Relaxed structures: Ti2Ag

Biaxial strain was applied to Ti2Ag in the (001) plane. Positive strain is tensile. The atoms and the rest of the lattice relaxed, so that the only stress is the imposed one.

Ti2Ag (I4/mmm), -1.5% biaxial strain in the (001) plane, relaxed in PBEsol (our DFT code) (doubtful):
{"group": "I4/mmm", "cell": {"a": 2.856, "c": 12.112}, "sites": [["Ag", "2a", 0, 0, 0], ["Ti", "4e", 0, 0, 0.3281]]}

Ti2Ag (I4/mmm), -1.5% biaxial strain in the (001) plane, relaxed in r2SCAN (our DFT code):
{"group": "I4/mmm", "cell": {"a": 2.895, "c": 12.141}, "sites": [["Ag", "2a", 0, 0, 0], ["Ti", "4e", 0, 0, 0.328]]}

Ti2Ag (I4/mmm), -1.5% biaxial strain in the (001) plane, relaxed in PBE (SIESTA):
{"group": "I4/mmm", "cell": {"a": 2.914, "c": 12.214}, "sites": [["Ag", "2a", 0, 0, 0], ["Ti", "4e", 0, 0, 0.3273]]}

Ti2Ag (I4/mmm), +1.5% biaxial strain in the (001) plane, relaxed in PBEsol (our DFT code):
{"group": "I4/mmm", "cell": {"a": 2.943, "c": 11.577}, "sites": [["Ag", "2a", 0, 0, 0], ["Ti", "4e", 0, 0, 0.329]]}

Ti2Ag (I4/mmm), +1.5% biaxial strain in the (001) plane, relaxed in r2SCAN (our DFT code):
{"group": "I4/mmm", "cell": {"a": 2.983, "c": 11.611}, "sites": [["Ag", "2a", 0, 0, 0], ["Ti", "4e", 0, 0, 0.329]]}

Ti2Ag (I4/mmm), +1.5% biaxial strain in the (001) plane, relaxed in PBE (SIESTA):
{"group": "I4/mmm", "cell": {"a": 3.003, "c": 11.664}, "sites": [["Ag", "2a", 0, 0, 0], ["Ti", "4e", 0, 0, 0.3282]]}

Ti2Ag (I4/mmm), +3% biaxial strain in the (001) plane, relaxed in PBEsol (our DFT code):
{"group": "I4/mmm", "cell": {"a": 2.987, "c": 11.332}, "sites": [["Ag", "2a", 0, 0, 0], ["Ti", "4e", 0, 0, 0.3294]]}

Ti2Ag (I4/mmm), +3% biaxial strain in the (001) plane, relaxed in PBE (VASP):
{"group": "I4/mmm", "cell": {"a": 3.027, "c": 11.51}, "sites": [["Ag", "2a", 0, 0, 0], ["Ti", "4e", 0, 0, 0.3285]]}

Ti2Ag (I4/mmm), +3% biaxial strain in the (001) plane, relaxed in r2SCAN (our DFT code):
{"group": "I4/mmm", "cell": {"a": 3.027, "c": 11.367}, "sites": [["Ag", "2a", 0, 0, 0], ["Ti", "4e", 0, 0, 0.3293]]}

Ti2Ag (I4/mmm), +3% biaxial strain in the (001) plane, other dimensions held, relaxed in PBEsol (our DFT code):
{"group": "I4/mmm", "cell": {"a": 2.987, "c": 11.845}, "sites": [["Ag", "2a", 0, 0, 0], ["Ti", "4e", 0, 0, 0.3283]]}

Ti2Ag (I4/mmm), +3% biaxial strain in the (001) plane, other dimensions held, relaxed in r2SCAN (our DFT code):
{"group": "I4/mmm", "cell": {"a": 3.027, "c": 11.869}, "sites": [["Ag", "2a", 0, 0, 0], ["Ti", "4e", 0, 0, 0.3282]]}

Ti2Ag (I4/mmm), +3% biaxial strain in the (001) plane, other dimensions held, relaxed in PBE (SIESTA):
{"group": "I4/mmm", "cell": {"a": 3.047, "c": 11.938}, "sites": [["Ag", "2a", 0, 0, 0], ["Ti", "4e", 0, 0, 0.3272]]}
